Relaxed structures: DyAgCu4

Biaxial strain was applied to DyAgCu4 in the (111) plane. Positive strain is tensile. The atoms and the rest of the lattice relaxed, so that the only stress is the imposed one.

DyAgCu4 (F-43m), spin-polarized, relaxed in PBEsol:
{"group": "F-43m", "cell": {"a": 7.03}, "sites": [["Ag", "4d", 0.25, 0.25, 0.75], ["Cu", "16e", 0.1241, 0.1241, 0.3759], ["Dy", "4a", 0, 0, 0]]}

DyAgCu4 (F-43m), -2% biaxial strain in the (111) plane, spin-polarized, relaxed in PBEsol:
{"group": "R3m", "cell": {"a": 4.872, "c": 12.421}, "sites": [["Ag", "3a", 0, 0, 0.7522], ["Cu", "3a", 0, 0, 0.3754], ["Cu", "9b", 0.1677, 0.3355, 0.2073], ["Dy", "3a", 0, 0, 0.0003]]}

DyAgCu4 (F-43m), -1% biaxial strain in the (111) plane, spin-polarized, relaxed in PBEsol:
{"group": "R3m", "cell": {"a": 4.921, "c": 12.299}, "sites": [["Ag", "3a", 0, 0, 0.7511], ["Cu", "3a", 0, 0, 0.3756], ["Cu", "9b", 0.1678, 0.3356, 0.2077], ["Dy", "3a", 0, 0, 0.0002]]}

DyAgCu4 (F-43m), +1% biaxial strain in the (111) plane, spin-polarized, relaxed in PBEsol:
{"group": "R3m", "cell": {"a": 5.021, "c": 12.058}, "sites": [["Ag", "3a", 0, 0, 0.251], ["Cu", "3a", 0, 0, 0.6239], ["Cu", "9b", 0.0025, 0.5013, 0.125], ["Dy", "3a", 0, 0, 0.0002]]}

DyAgCu4 (F-43m), +2% biaxial strain in the (111) plane, spin-polarized, relaxed in PBEsol:
{"group": "R3m", "cell": {"a": 5.07, "c": 11.95}, "sites": [["Ag", "3a", 0, 0, 0.252], ["Cu", "3a", 0, 0, 0.6237], ["Cu", "9b", 0.0028, 0.5014, 0.1247], ["Dy", "3a", 0, 0, 0.0003]]}

DyAgCu4 (F-43m), +2% biaxial strain in the (111) plane, other dimensions held, spin-polarized, relaxed in PBEsol:
{"group": "R3m", "cell": {"a": 5.07, "c": 12.176}, "sites": [["Ag", "3a", 0, 0, 0.2511], ["Cu", "3a", 0, 0, 0.6238], ["Cu", "9b", 0.0027, 0.5013, 0.1249], ["Dy", "3a", 0, 0, 0.0002]]}
